Relaxed structures: Bi5SbSe2Te7

One point defect at a time was put into Bi5SbSe2Te7: Bi-on-Te antisite (site 6 of 7); Bi vacancy (site 2 of 5); Bi interstitial. The perfect cell has 30 atoms. Its lattice was held, and the atoms relaxed.

Bi5SbSe2Te7 (P1), relaxed in r2SCAN+D3(BJ):
30
Lattice="0 -8.622 0 11.212 -2.1555 -0.0078 6.2221 2.1555 10.3342" pbc="T T T"
Se 3.734 -6.466 0.001
Se 3.734 -2.155 0.001
Bi 1.247 -6.47 1.838
Bi 1.247 -2.159 1.838
Bi 4.92 -8.623 1.889
Bi 4.92 -4.312 1.889
Bi 8.753 -6.467 1.972
Bi 8.753 -2.156 1.972
Te 6.202 -6.467 3.632
Te 2.433 -4.313 3.624
Te 6.202 -2.156 3.632
Te 2.433 -0.002 3.624
Te 10.036 -8.623 3.69
Te 10.036 -4.312 3.69
Te 14.88 -8.622 6.717
Te 11.217 -6.464 6.689
Te 7.531 -4.309 6.694
Te 14.88 -4.311 6.717
Te 11.217 -2.153 6.689
Te 7.531 0.002 6.694
Bi 16.238 -6.469 8.429
Sb 12.432 -4.311 8.35
Bi 16.238 -2.158 8.429
Sb 12.432 0.001 8.35
Bi 8.737 -6.464 8.485
Bi 8.737 -2.153 8.485
Se 6.218 -6.464 10.308
Te 13.684 -6.465 10.301
Se 6.218 -2.153 10.308
Te 13.684 -2.154 10.301

Bi5SbSe2Te7 (P1), relaxed in rVV10:
30
Lattice="0 -8.8158 0 11.4591 -2.204 -0.0083 6.3588 2.204 10.2251" pbc="T T T"
Se 3.816 -6.611 0.001
Se 3.816 -2.203 0.001
Bi 5.034 -8.817 1.925
Bi 1.28 -6.614 1.861
Bi 5.034 -4.409 1.925
Bi 1.28 -2.206 1.861
Bi 8.951 -6.612 1.997
Bi 8.951 -2.204 1.997
Te 10.259 -8.817 3.741
Te 6.342 -6.613 3.694
Te 2.492 -4.41 3.676
Te 10.259 -4.41 3.741
Te 6.342 -2.205 3.694
Te 2.492 -0.002 3.676
Te 15.214 -8.816 6.545
Te 11.453 -6.609 6.524
Te 7.69 -4.406 6.531
Te 15.214 -4.408 6.545
Te 11.453 -2.201 6.524
Te 7.69 0.002 6.531
Sb 12.701 -4.408 8.211
Sb 12.701 0 8.211
Bi 16.594 -6.612 8.289
Bi 16.594 -2.204 8.289
Bi 8.924 -6.61 8.354
Bi 8.924 -2.202 8.354
Se 6.35 -6.613 10.199
Te 13.986 -6.611 10.196
Se 6.35 -2.205 10.199
Te 13.986 -2.203 10.196

A neutral Bi-on-Te antisite (site 6 of 7) in Bi5SbSe2Te7 (P1), 30-atom cell, relaxed in r2SCAN+D3(BJ):
30
Lattice="0 -8.622 0 11.212 -2.1555 -0.0078 6.2221 2.1555 10.3342" pbc="T T T"
Se 3.697 -6.464 0.037
Se 3.711 -2.152 0.011
Bi 1.243 -2.161 1.835
Bi 4.904 -8.618 1.892
Bi 1.239 -6.458 1.86
Bi 4.921 -4.319 1.867
Bi 8.744 -6.458 2.003
Bi 8.738 -2.153 1.994
Te 6.186 -6.467 3.64
Te 2.384 -4.311 3.639
Te 6.187 -2.157 3.632
Te 2.427 -0.004 3.628
Te 10.022 -4.3 3.71
Te 10.043 -8.601 3.784
Te 11.209 -6.483 6.589
Te 14.882 -8.62 6.718
Te 7.528 -4.298 6.687
Te 14.895 -4.311 6.702
Te 11.238 -2.151 6.692
Te 7.579 -0.009 6.673
Sb 12.479 -4.296 8.311
Bi 8.768 -6.475 8.427
Bi 16.256 -6.473 8.433
Bi 16.242 -2.143 8.447
Sb 12.479 -0.031 8.386
Bi 8.738 -2.149 8.497
Se 6.222 -6.471 10.277
Te 13.672 -6.457 10.29
Se 6.225 -2.156 10.298
Bi 13.661 -2.182 10.278

A neutral Bi-on-Te antisite (site 6 of 7) in Bi5SbSe2Te7 (P1), 30-atom cell, relaxed in rVV10:
30
Lattice="0 -8.8158 0 11.4591 -2.204 -0.0083 6.3588 2.204 10.2251" pbc="T T T"
Se 3.784 -6.61 0.034
Se 3.798 -2.199 0.01
Bi 5.022 -8.814 1.931
Bi 1.277 -6.603 1.876
Bi 5.035 -4.418 1.911
Bi 1.276 -2.207 1.854
Bi 8.945 -6.603 2.023
Bi 8.934 -2.199 2.011
Te 6.328 -6.616 3.71
Te 2.441 -4.407 3.692
Te 6.326 -2.21 3.698
Te 2.486 -0.006 3.679
Te 10.279 -8.787 3.841
Te 10.246 -4.392 3.755
Te 11.433 -6.639 6.431
Te 15.218 -8.81 6.538
Te 7.688 -4.395 6.526
Te 15.235 -4.401 6.524
Te 11.471 -2.201 6.527
Te 7.734 -0.006 6.514
Sb 12.744 -4.398 8.16
Sb 12.75 -0.038 8.248
Bi 8.944 -6.62 8.311
Bi 16.609 -6.614 8.287
Bi 16.596 -2.188 8.298
Bi 8.926 -2.2 8.365
Se 6.35 -6.613 10.174
Te 13.975 -6.601 10.186
Se 6.356 -2.205 10.193
Bi 13.962 -2.236 10.179

A neutral Bi vacancy (site 2 of 5) in Bi5SbSe2Te7 (P1), 30-atom cell, relaxed in r2SCAN+D3(BJ):
29
Lattice="0 -8.622 0 11.212 -2.1555 -0.0078 6.2221 2.1555 10.3342" pbc="T T T"
Te 7.374 -8.612 0.008
Bi 1.416 -6.545 1.81
Bi 1.341 -2.056 1.857
Bi 8.704 -2.11 2.019
Bi 8.903 -6.403 2.074
Bi 5.059 -4.22 2.134
Te 2.709 0.015 3.442
Te 6.161 -1.905 3.522
Te 2.435 -4.296 3.618
Te 10.109 -8.631 3.697
Te 10.142 -4.245 3.717
Te 6.427 -6.203 4.132
Te 7.268 -4.544 6.208
Te 7.466 -0.136 6.639
Te 14.794 -8.661 6.725
Te 11.212 -6.498 6.665
Te 14.793 -4.323 6.717
Te 11.191 -2.168 6.706
Bi 8.59 -6.522 8.288
Sb 12.355 -4.331 8.371
Bi 16.247 -2.225 8.449
Sb 12.44 -0.016 8.377
Bi 16.02 -6.498 8.472
Bi 8.848 -2.148 8.682
Se 6.241 -6.478 10.238
Se 9.932 -4.32 10.222
Se 9.877 -0.143 10.197
Se 17.33 -4.308 10.318
Te 13.649 -2.177 10.318

A neutral Bi vacancy (site 2 of 5) in Bi5SbSe2Te7 (P1), 30-atom cell, relaxed in rVV10:
29
Lattice="0 -8.8158 0 11.4591 -2.204 -0.0083 6.3588 2.204 10.2251" pbc="T T T"
Te 7.608 -4.437 -0.006
Te 7.5 -8.803 0.053
Bi 1.43 -6.702 1.844
Bi 1.356 -2.133 1.894
Bi 8.889 -2.161 2.04
Bi 9.088 -6.563 2.063
Bi 5.127 -4.308 2.082
Te 2.799 -0.011 3.488
Te 6.264 -1.967 3.589
Te 10.316 -8.838 3.748
Te 2.494 -4.416 3.673
Te 10.344 -4.356 3.763
Te 6.539 -6.357 4.092
Te 7.434 -4.587 6.155
Te 11.443 -6.637 6.514
Te 15.155 -4.434 6.549
Te 11.461 -2.207 6.515
Te 7.642 -0.104 6.483
Te 15.141 -8.856 6.565
Bi 8.81 -6.635 8.221
Sb 12.657 -4.419 8.212
Sb 12.714 -0.008 8.232
Bi 16.607 -2.27 8.304
Bi 16.375 -6.649 8.381
Bi 9.058 -2.17 8.522
Se 10.128 -4.408 10.114
Se 10.11 -0.138 10.115
Se 6.355 -6.628 10.161
Se 17.751 -4.425 10.19

A neutral Bi interstitial in Bi5SbSe2Te7 (P1), 30-atom cell, relaxed in r2SCAN+D3(BJ):
31
Lattice="0 -8.622 0 11.212 -2.1555 -0.0078 6.2221 2.1555 10.3342" pbc="T T T"
Se 11.219 -6.505 0.034
Se 11.113 -2.15 0.049
Se 3.736 -6.505 0.089
Se 3.539 -2.128 0.157
Bi 1.26 -6.502 1.847
Bi 1.144 -2.154 1.816
Bi 4.959 -8.667 1.878
Bi 8.802 -6.464 1.933
Bi 4.973 -4.29 1.853
Bi 8.75 -2.183 2.076
Te 6.274 -6.469 3.495
Te 2.474 -4.25 3.564
Te 2.451 -0.083 3.617
Te 10.026 -8.613 3.723
Te 6.164 -2.17 3.687
Te 9.938 -4.358 3.77
Bi 13.154 -8.606 5.816
Te 4.713 -6.491 6.507
Te 14.841 -4.336 6.75
Te 7.576 -4.245 6.808
Te 11.083 -2.263 6.832
Te 7.632 -0.079 6.792
Te 11.045 -6.396 6.854
Bi 16.274 -6.419 8.492
Sb 12.429 -4.33 8.466
Bi 16.309 -2.258 8.46
Bi 8.605 -6.454 8.626
Sb 12.206 0.001 8.58
Bi 8.71 -2.191 8.654
Te 13.687 -6.539 10.302
Te 13.727 -2.116 10.279

A neutral Bi interstitial in Bi5SbSe2Te7 (P1), 30-atom cell, relaxed in rVV10:
31
Lattice="0 -8.8158 0 11.4591 -2.204 -0.0083 6.3588 2.204 10.2251" pbc="T T T"
Se 0.047 -4.459 0.037
Se 11.358 -2.205 0.048
Se 3.832 -6.64 0.072
Se 3.578 -2.186 0.179
Bi 1.307 -6.659 1.823
Bi 1.144 -2.198 1.834
Bi 5.079 -8.858 1.908
Bi 5.093 -4.395 1.885
Bi 9.05 -6.591 1.975
Bi 8.941 -2.233 2.097
Te 6.462 -6.62 3.521
Te 2.537 -4.347 3.586
Te 2.526 -0.106 3.638
Te 10.256 -8.817 3.749
Te 6.304 -2.218 3.747
Te 10.149 -4.445 3.846
Bi 13.362 -8.808 5.788
Te 4.757 -6.65 6.404
Te 7.725 -4.353 6.632
Te 15.186 -4.433 6.561
Te 11.32 -2.352 6.641
Te 7.792 -0.061 6.609
Te 11.269 -6.522 6.704
Bi 16.634 -6.545 8.349
Sb 12.697 -4.415 8.295
Bi 5.214 -0.127 8.341
Bi 8.778 -6.603 8.489
Bi 8.902 -2.231 8.495
Sb 12.473 0.047 8.616
Te 14.007 -6.679 10.194
Te 14.036 -2.163 10.152
